Relaxed structures: Hf4AuGeN2

Films of Hf4AuGeN2 with (11-20) faces were cut to different thicknesses. Each has the bulk's composition, and bare surfaces. Indices refer to the conventional cell of the ordered crystal (P-6m2). The in-plane lattice was held at the bulk's, and all atoms relaxed.

Hf4AuGeN2 (P-6m2), relaxed in PBEsol:
{"group": "P-6m2", "cell": {"a": 3.213, "c": 13.612}, "sites": [["Au", "1e", "2/3", "1/3", 0], ["Ge", "1b", 0, 0, 0.5], ["Hf", "2g", 0, 0, 0.1625], ["Hf", "2i", "2/3", "1/3", 0.3451], ["N", "2h", "1/3", "2/3", 0.2522]]}

The (11-20) surface of Hf4AuGeN2 (P-6m2), 4.8 Å film, relaxed in r2SCAN:
24
Lattice="13.6439 0 0 0 5.6108 0 0 0 16.2198" pbc="T T F"
Au 0 2.653 6.223
Hf 2.244 0.784 6.525
Hf 11.4 0.784 6.525
Hf 4.418 2.872 6.562
Hf 9.226 2.872 6.562
N 3.343 4.654 6.625
N 10.301 4.654 6.625
Ge 6.822 1.4 6.744
Au 0 0.082 8.11
N 3.311 1.817 8.11
N 10.333 1.817 8.11
Hf 1.975 3.7 8.11
Ge 6.822 3.738 8.11
Hf 11.669 3.7 8.11
Hf 4.698 5.563 8.11
Hf 8.945 5.563 8.11
Ge 6.822 1.4 9.476
N 3.343 4.654 9.595
N 10.301 4.654 9.595
Hf 2.244 0.784 9.695
Hf 11.4 0.784 9.695
Hf 4.418 2.872 9.657
Hf 9.226 2.872 9.657
Au 0 2.653 9.997

The (11-20) surface of Hf4AuGeN2 (P-6m2), 4.8 Å film, relaxed in PBEsol:
24
Lattice="13.6118 0 0 0 5.5651 0 0 0 16.2198" pbc="T T F"
Au 0 2.668 6.246
Hf 2.219 0.775 6.541
Hf 11.393 0.775 6.541
Hf 4.419 2.845 6.593
Hf 9.193 2.845 6.593
N 3.327 4.608 6.616
N 10.285 4.608 6.616
Ge 6.806 1.352 6.758
Au 0 0.099 8.11
N 3.281 1.805 8.11
N 10.33 1.805 8.11
Hf 1.976 3.658 8.11
Ge 6.806 3.73 8.11
Hf 11.636 3.658 8.11
Hf 4.653 5.538 8.11
Hf 8.959 5.538 8.11
Ge 6.806 1.352 9.462
Hf 4.419 2.845 9.627
Hf 9.193 2.845 9.627
N 3.327 4.608 9.603
N 10.285 4.608 9.603
Hf 2.219 0.775 9.679
Hf 11.393 0.775 9.679
Au 0 2.668 9.974

The (11-20) surface of Hf4AuGeN2 (P-6m2), 6.4 Å film, relaxed in r2SCAN:
32
Lattice="13.6439 0 0 0 5.6108 0 0 0 17.8297" pbc="T T F"
Ge 6.822 1.383 6.242
Hf 4.615 2.931 6.444
Hf 9.029 2.931 6.444
Hf 2.399 0.791 6.542
Hf 11.245 0.791 6.542
N 3.586 4.726 6.63
N 10.058 4.726 6.63
Au 0 5.186 7.365
Au 0 2.308 7.546
Ge 6.822 3.626 7.844
Hf 4.941 0.096 8.026
Hf 8.703 0.096 8.026
N 3.664 1.959 8.064
N 9.98 1.959 8.064
Hf 2.337 3.818 8.231
Hf 11.307 3.818 8.231
Hf 2.337 1.013 9.599
Hf 11.307 1.013 9.599
Hf 4.941 2.901 9.804
Hf 8.703 2.901 9.804
N 3.664 4.765 9.765
N 9.98 4.765 9.765
Ge 6.822 0.82 9.985
Au 0 5.113 10.284
Au 0 2.381 10.465
N 3.586 1.921 11.199
N 10.058 1.921 11.199
Hf 2.399 3.596 11.287
Hf 11.245 3.596 11.287
Hf 4.615 0.126 11.386
Hf 9.029 0.126 11.386
Ge 6.822 4.188 11.587

The (11-20) surface of Hf4AuGeN2 (P-6m2), 6.4 Å film, relaxed in PBEsol:
32
Lattice="13.6118 0 0 0 5.5651 0 0 0 17.8297" pbc="T T F"
Ge 6.806 1.337 6.307
Hf 4.615 2.907 6.477
Hf 8.997 2.907 6.477
Hf 2.391 0.805 6.562
Hf 11.221 0.805 6.562
N 3.555 4.687 6.629
N 10.057 4.687 6.629
Au 0 5.158 7.422
Au 0 2.305 7.511
Ge 6.806 3.621 7.875
Hf 4.889 0.086 8.052
Hf 8.723 0.086 8.052
N 3.62 1.933 8.071
N 9.992 1.933 8.071
Hf 2.327 3.776 8.217
Hf 11.285 3.776 8.217
Hf 2.327 0.994 9.613
Hf 11.285 0.994 9.613
Hf 4.889 2.869 9.778
Hf 8.723 2.869 9.778
N 3.62 4.716 9.759
N 9.992 4.716 9.759
Ge 6.806 0.839 9.955
Au 0 5.088 10.319
Au 0 2.375 10.408
N 3.555 1.904 11.2
N 10.057 1.904 11.2
Hf 2.391 3.588 11.268
Hf 11.221 3.588 11.268
Hf 4.615 0.125 11.353
Hf 8.997 0.125 11.353
Ge 6.806 4.119 11.523

The (11-20) surface of Hf4AuGeN2 (P-6m2), 8.0 Å film, relaxed in r2SCAN:
40
Lattice="13.6439 0 0 0 5.6108 0 0 0 19.4397" pbc="T T F"
Au 0 2.774 6.339
Hf 2.267 0.798 6.547
Hf 11.377 0.798 6.547
Hf 4.514 2.894 6.526
Hf 9.13 2.894 6.526
Ge 6.822 1.361 6.624
N 3.404 4.677 6.638
N 10.24 4.677 6.638
Ge 6.822 3.728 7.899
Au 0 0.013 8.035
N 3.414 1.857 8.061
N 10.23 1.857 8.061
Hf 2.089 3.701 8.105
Hf 11.555 3.701 8.105
Hf 4.763 5.591 8.064
Hf 8.881 5.591 8.064
Hf 2.296 0.885 9.72
Hf 11.348 0.885 9.72
Ge 6.822 1.02 9.72
Au 0 2.564 9.72
Hf 4.674 2.817 9.72
Hf 8.97 2.817 9.72
N 3.443 4.638 9.72
N 10.2 4.638 9.72
Hf 2.089 3.701 11.335
Hf 11.555 3.701 11.335
Au 0 0.013 11.405
N 3.414 1.857 11.379
N 10.23 1.857 11.379
Hf 4.763 5.591 11.376
Hf 8.881 5.591 11.376
Ge 6.822 3.728 11.541
Ge 6.822 1.361 12.816
N 3.404 4.677 12.802
N 10.24 4.677 12.802
Hf 2.267 0.798 12.893
Hf 11.377 0.798 12.893
Hf 4.514 2.894 12.914
Hf 9.13 2.894 12.914
Au 0 2.774 13.1

The (11-20) surface of Hf4AuGeN2 (P-6m2), 8.0 Å film, relaxed in PBEsol:
40
Lattice="13.6118 0 0 0 5.5651 0 0 0 19.4397" pbc="T T F"
Au 0 2.753 6.409
Hf 2.249 0.79 6.577
Hf 11.363 0.79 6.577
Hf 4.521 2.873 6.567
Hf 9.091 2.873 6.567
N 3.395 4.637 6.634
N 10.217 4.637 6.634
Ge 6.806 1.308 6.666
Ge 6.806 3.709 7.933
Au 0 0.015 8.07
N 3.402 1.843 8.077
N 10.21 1.843 8.077
Hf 2.104 3.67 8.118
Hf 11.508 3.67 8.118
Hf 4.726 5.555 8.081
Hf 8.886 5.555 8.081
Hf 2.283 0.882 9.72
Hf 11.329 0.882 9.72
Ge 6.806 1.003 9.72
Au 0 2.572 9.72
Hf 4.656 2.79 9.72
Hf 8.956 2.79 9.72
N 3.433 4.599 9.72
N 10.179 4.599 9.72
Hf 2.104 3.67 11.321
Hf 11.508 3.67 11.321
Au 0 0.015 11.369
N 3.402 1.843 11.363
N 10.21 1.843 11.363
Hf 4.726 5.555 11.359
Hf 8.886 5.555 11.359
Ge 6.806 3.709 11.506
Ge 6.806 1.308 12.773
N 3.395 4.637 12.805
N 10.217 4.637 12.805
Hf 2.249 0.79 12.863
Hf 11.363 0.79 12.863
Hf 4.521 2.873 12.872
Hf 9.091 2.873 12.872
Au 0 2.753 13.031
